Relaxed structures: AgTl2AlF6

In AgTl2AlF6, a fraction x of the Tl atoms was replaced by In. Every composition used one cell of 10 atoms with 2 of these sites, and the atoms and the lattice relaxed.

AgTl2AlF6 (Fm-3m), relaxed in PBEsol (GPAW):
{"group": "Fm-3m", "cell": {"a": 8.471}, "sites": [["Ag", "4a", 0, 0, 0], ["Al", "4b", 0, 0, 0.5], ["F", "24e", 0, 0, 0.284], ["Tl", "8c", 0.25, 0.25, 0.25]]}

AgTl2AlF6 (Fm-3m), relaxed in AM05 (VASP):
{"group": "Fm-3m", "cell": {"a": 8.522}, "sites": [["Ag", "4a", 0, 0, 0], ["Al", "4b", 0, 0, 0.5], ["F", "24e", 0, 0, 0.2855], ["Tl", "8c", 0.25, 0.25, 0.25]]}

AgTl2AlF6 (Fm-3m), relaxed in LAK (VASP):
{"group": "Fm-3m", "cell": {"a": 8.549}, "sites": [["Ag", "4a", 0, 0, 0], ["Al", "4b", 0, 0, 0.5], ["F", "24e", 0, 0, 0.2869], ["Tl", "8c", 0.25, 0.25, 0.25]]}

AgTl2AlF6 (Fm-3m), relaxed in rMS-RPBEl (VASP):
{"group": "Fm-3m", "cell": {"a": 8.725}, "sites": [["Ag", "4a", 0, 0, 0], ["Al", "4b", 0, 0, 0.5], ["F", "24e", 0, 0, 0.2885], ["Tl", "8c", 0.25, 0.25, 0.25]]}

AgTl2AlF6 (Fm-3m), relaxed in HISS (our DFT code):
{"group": "Fm-3m", "cell": {"a": 8.544}, "sites": [["Ag", "4a", 0, 0, 0], ["Al", "4b", 0, 0, 0.5], ["F", "24e", 0, 0, 0.2879], ["Tl", "8c", 0.25, 0.25, 0.25]]}

AgTl2AlF6 (Fm-3m), relaxed in LDA (SIESTA):
{"group": "Fm-3m", "cell": {"a": 8.296}, "sites": [["Ag", "4a", 0, 0, 0], ["Al", "4b", 0, 0, 0.5], ["F", "24e", 0, 0, 0.2823], ["Tl", "8c", 0.25, 0.25, 0.25]]}

AgTlInAlF6 (F-43m), unstable to distortion according to a learned potential, relaxed in PBEsol (GPAW):
{"group": "F-43m", "cell": {"a": 8.464}, "sites": [["Ag", "4a", 0, 0, 0], ["Al", "4b", 0, 0, 0.5], ["F", "24f", 0, 0, 0.2839], ["In", "4d", 0.25, 0.25, 0.75], ["Tl", "4c", 0.25, 0.25, 0.25]]}

AgTlInAlF6 (F-43m), unstable to distortion according to a learned potential, relaxed in r2SCAN (our DFT code):
{"group": "F-43m", "cell": {"a": 8.485}, "sites": [["Ag", "4a", 0, 0, 0], ["Al", "4b", 0, 0, 0.5], ["F", "24f", 0, 0, 0.2861], ["In", "4d", 0.25, 0.25, 0.75], ["Tl", "4c", 0.25, 0.25, 0.25]]}

AgTlInAlF6 (F-43m), unstable to distortion according to a learned potential, relaxed in AM05 (VASP):
{"group": "F-43m", "cell": {"a": 8.512}, "sites": [["Ag", "4a", 0, 0, 0], ["Al", "4b", 0, 0, 0.5], ["F", "24f", 0, 0, 0.2854], ["In", "4d", 0.25, 0.25, 0.75], ["Tl", "4c", 0.25, 0.25, 0.25]]}

AgTlInAlF6 (F-43m), unstable to distortion according to a learned potential, relaxed in LAK (VASP):
{"group": "F-43m", "cell": {"a": 8.556}, "sites": [["Ag", "4a", 0, 0, 0], ["Al", "4b", 0, 0, 0.5], ["F", "24f", 0, 0, 0.2871], ["In", "4d", 0.25, 0.25, 0.75], ["Tl", "4c", 0.25, 0.25, 0.25]]}

AgTlInAlF6 (F-43m), unstable to distortion according to a learned potential, relaxed in rMS-RPBEl (VASP):
{"group": "F-43m", "cell": {"a": 8.71}, "sites": [["Ag", "4a", 0, 0, 0], ["Al", "4b", 0, 0, 0.5], ["F", "24f", 0, 0, 0.2882], ["In", "4d", 0.25, 0.25, 0.75], ["Tl", "4c", 0.25, 0.25, 0.25]]}

AgTlInAlF6 (F-43m), unstable to distortion according to a learned potential, relaxed in HISS (our DFT code):
{"group": "F-43m", "cell": {"a": 8.541}, "sites": [["Ag", "4a", 0, 0, 0], ["Al", "4b", 0, 0, 0.5], ["F", "24f", 0, 0, 0.2879], ["In", "4d", 0.25, 0.25, 0.75], ["Tl", "4c", 0.25, 0.25, 0.25]]}

AgTlInAlF6 (F-43m), unstable to distortion according to a learned potential, relaxed in LDA (SIESTA):
{"group": "F-43m", "cell": {"a": 8.295}, "sites": [["Ag", "4a", 0, 0, 0], ["Al", "4b", 0, 0, 0.5], ["F", "24f", 0, 0, 0.2823], ["In", "4d", 0.25, 0.25, 0.75], ["Tl", "4c", 0.25, 0.25, 0.25]]}

AgIn2AlF6 (Fm-3m), unstable to distortion according to a learned potential, relaxed in HSE06 (our DFT code):
{"group": "Fm-3m", "cell": {"a": 8.584}, "sites": [["Ag", "4a", 0, 0, 0], ["Al", "4b", 0, 0, 0.5], ["F", "24e", 0, 0, 0.2882], ["In", "8c", 0.25, 0.25, 0.25]]}

AgIn2AlF6 (Fm-3m), unstable to distortion according to a learned potential, relaxed in PBEsol (GPAW):
{"group": "Fm-3m", "cell": {"a": 8.457}, "sites": [["Ag", "4a", 0, 0, 0], ["Al", "4b", 0, 0, 0.5], ["F", "24e", 0, 0, 0.2838], ["In", "8c", 0.25, 0.25, 0.25]]}

AgIn2AlF6 (Fm-3m), unstable to distortion according to a learned potential, relaxed in r2SCAN (our DFT code):
{"group": "Fm-3m", "cell": {"a": 8.483}, "sites": [["Ag", "4a", 0, 0, 0], ["Al", "4b", 0, 0, 0.5], ["F", "24e", 0, 0, 0.2862], ["In", "8c", 0.25, 0.25, 0.25]]}

AgIn2AlF6 (Fm-3m), unstable to distortion according to a learned potential, relaxed in AM05 (VASP):
{"group": "Fm-3m", "cell": {"a": 8.503}, "sites": [["Ag", "4a", 0, 0, 0], ["Al", "4b", 0, 0, 0.5], ["F", "24e", 0, 0, 0.2853], ["In", "8c", 0.25, 0.25, 0.25]]}

AgIn2AlF6 (Fm-3m), unstable to distortion according to a learned potential, relaxed in LAK (VASP):
{"group": "Fm-3m", "cell": {"a": 8.563}, "sites": [["Ag", "4a", 0, 0, 0], ["Al", "4b", 0, 0, 0.5], ["F", "24e", 0, 0, 0.2872], ["In", "8c", 0.25, 0.25, 0.25]]}

AgIn2AlF6 (Fm-3m), unstable to distortion according to a learned potential, relaxed in rMS-RPBEl (VASP):
{"group": "Fm-3m", "cell": {"a": 8.694}, "sites": [["Ag", "4a", 0, 0, 0], ["Al", "4b", 0, 0, 0.5], ["F", "24e", 0, 0, 0.288], ["In", "8c", 0.25, 0.25, 0.25]]}

AgIn2AlF6 (Fm-3m), unstable to distortion according to a learned potential, relaxed in HISS (our DFT code):
{"group": "Fm-3m", "cell": {"a": 8.539}, "sites": [["Ag", "4a", 0, 0, 0], ["Al", "4b", 0, 0, 0.5], ["F", "24e", 0, 0, 0.2879], ["In", "8c", 0.25, 0.25, 0.25]]}

AgIn2AlF6 (Fm-3m), unstable to distortion according to a learned potential, relaxed in LDA (SIESTA):
{"group": "Fm-3m", "cell": {"a": 8.293}, "sites": [["Ag", "4a", 0, 0, 0], ["Al", "4b", 0, 0, 0.5], ["F", "24e", 0, 0, 0.2823], ["In", "8c", 0.25, 0.25, 0.25]]}
